Crystal record: La2ZnAg7 (Amm2)

This crystal was built from LaZn4 (Cmcm) by replacing 87.5% of the Zn by Ag in an ordered pattern.

How was it computed?
Structure relaxed by r2SCAN in the program VASP. Relaxed separately: PBEsol (VASP), the machine-learned potential PET-OMat-S and SOGGA (VASP).

Computing times, on virtual CPUs of a shared Intel Xeon server
Method | k-points | One run
r2SCAN (VASP) | 6×6×5 | 2.6 min on 12 CPUs
PBEsol (VASP) | 6×6×5 | 3 min on 2 CPUs
SOGGA (VASP) | 6×6×5 | 3 min on 2 CPUs
PET-OMat-S | n/a | under 1 s on 1 CPU
One run is the wall time to compute the 10-atom cell from scratch, at fixed geometry with those k-points, plus any analysis of its bands, orbitals and charges, which differs between methods.

A machine-learned potential finds that this structure, once disturbed, distorts and gains at least 29 meV per atom. SOGGA is a GGA for solids, which keeps the gradient expansion to second order. The density of states is a broadened average over interpolated bands, and can be 20% or more from the value at the Fermi level itself.

Where are the atoms?
{"space_group": "Amm2 (No. 38)", "abc_angstrom": [6.101, 6.891, 10.63], "angles": [90, 90, 90], "sites": [["Zn", "2a", 0, 0, 0.3424], ["Ag", "2b", 0.5, 0, 0.6599], ["Ag", "2a", 0, 0, 0.1057], ["Ag", "2b", 0.5, 0, 0.9083], ["Ag", "8f", 0.2429, 0.2071, 0.4947], ["La", "2a", 0, 0, 0.7713], ["La", "2b", 0.5, 0, 0.2334]]}

What does the calculation predict?
Property | Method and value
Formation energy (eV/atom) | r2SCAN gives −0.168, PBEsol gives −0.136, PET-OMat-S gives −0.180, SOGGA gives −0.106
Volume per atom (Å³) | r2SCAN gives 22.34, PBEsol gives 21.50, PET-OMat-S gives 22.88, SOGGA gives 21.23
Density of states within 0.4 eV of E_F (states/eV per atom) | r2SCAN gives 0.60, PBEsol gives 0.62, SOGGA gives 0.61

It has no band gap in r2SCAN.

What is known of its stability?
At 0 K, PET-OMat-S finds it unstable against strain.